Relaxed structures: InGaAl2N4

Films of InGaAl2N4 with (11-20) faces were cut to different thicknesses. Each has the bulk's composition, and bare surfaces. Indices refer to the conventional cell of the ordered crystal (P3m1). The in-plane lattice was held at the bulk's, and all atoms relaxed.

The (11-20) surface of InGaAl2N4 (P3m1), 4.9 Å film, relaxed in PBE (VASP):
24
Lattice="10.6436 0 0 0 5.6369 0 0 0 16.2544" pbc="T T F"
N 8.94 4.81 6.279
In 7.947 2.981 6.42
N 5.856 2.78 6.458
N 0.767 2.833 6.607
N 3.25 4.668 6.597
Al 0.033 4.497 6.721
Ga 5.093 4.482 6.711
Al 2.547 2.989 6.758
N 0.707 0.003 8.127
Al 2.65 0.012 8.127
In 8.105 0.01 8.127
N 3.263 1.847 8.127
Al 0.128 1.867 8.127
Ga 5.283 1.854 8.127
N 8.87 1.977 8.127
N 5.902 5.627 8.127
Al 2.547 2.989 9.496
Al 0.033 4.497 9.534
Ga 5.093 4.482 9.544
N 0.767 2.833 9.647
N 3.25 4.668 9.658
N 5.856 2.78 9.797
In 7.947 2.981 9.834
N 8.94 4.81 9.976

The (11-20) surface of InGaAl2N4 (P3m1), 6.5 Å film, relaxed in PBE (VASP):
32
Lattice="10.6436 0 0 0 5.6369 0 0 0 17.8816" pbc="T T F"
N 8.951 4.797 6.219
In 7.958 2.971 6.395
N 5.867 2.799 6.473
N 0.767 2.859 6.664
N 3.258 4.65 6.651
Al 2.536 2.998 6.849
Al 0.015 4.504 6.783
Ga 5.09 4.48 6.79
In 8.056 0.005 7.987
Ga 5.248 1.848 8.05
N 0.702 0.003 8.129
Al 2.633 0.016 8.094
N 3.243 1.849 8.147
Al 0.114 1.855 8.082
N 8.869 1.954 8.059
N 5.877 5.63 8.127
N 3.243 4.667 9.735
N 0.702 2.821 9.753
Al 2.633 2.834 9.787
N 5.877 2.812 9.754
Al 0.114 4.674 9.8
Ga 5.248 4.666 9.832
N 8.869 4.772 9.823
In 8.056 2.823 9.895
Al 2.536 0.18 11.032
Al 0.015 1.685 11.099
Ga 5.09 1.661 11.091
N 0.767 0.041 11.218
N 3.258 1.832 11.23
N 5.867 5.617 11.408
In 7.958 0.153 11.487
N 8.951 1.978 11.662

The (11-20) surface of InGaAl2N4 (P3m1), 8.1 Å film, relaxed in PBE (VASP):
40
Lattice="10.6436 0 0 0 5.6369 0 0 0 19.5088" pbc="T T F"
N 8.969 4.796 6.178
In 7.958 2.977 6.335
N 5.866 2.802 6.479
N 0.773 2.855 6.678
N 3.251 4.654 6.677
Al 0.023 4.501 6.781
Ga 5.082 4.481 6.779
Al 2.537 2.996 6.866
In 8.063 5.633 7.948
N 8.869 1.943 7.989
Al 2.628 0.01 8.143
N 5.878 0.004 8.122
Al 0.115 1.863 8.115
Ga 5.245 1.863 8.086
N 0.7 0.006 8.151
N 3.243 1.842 8.173
N 0.697 2.789 9.754
Al 2.631 2.812 9.754
N 5.821 2.807 9.754
In 8.013 2.813 9.754
Al 0.124 4.677 9.754
N 3.192 4.696 9.754
Ga 5.204 4.691 9.754
N 8.877 4.757 9.754
N 3.243 1.842 11.336
N 0.7 0.006 11.358
Al 2.628 0.01 11.366
N 5.878 0.004 11.387
Al 0.115 1.863 11.394
Ga 5.245 1.863 11.423
N 8.869 1.943 11.52
In 8.063 5.633 11.561
Al 2.537 2.996 12.643
Al 0.023 4.501 12.727
Ga 5.082 4.481 12.73
N 0.773 2.855 12.831
N 3.251 4.654 12.832
N 5.866 2.802 13.029
In 7.958 2.977 13.174
N 8.969 4.796 13.331
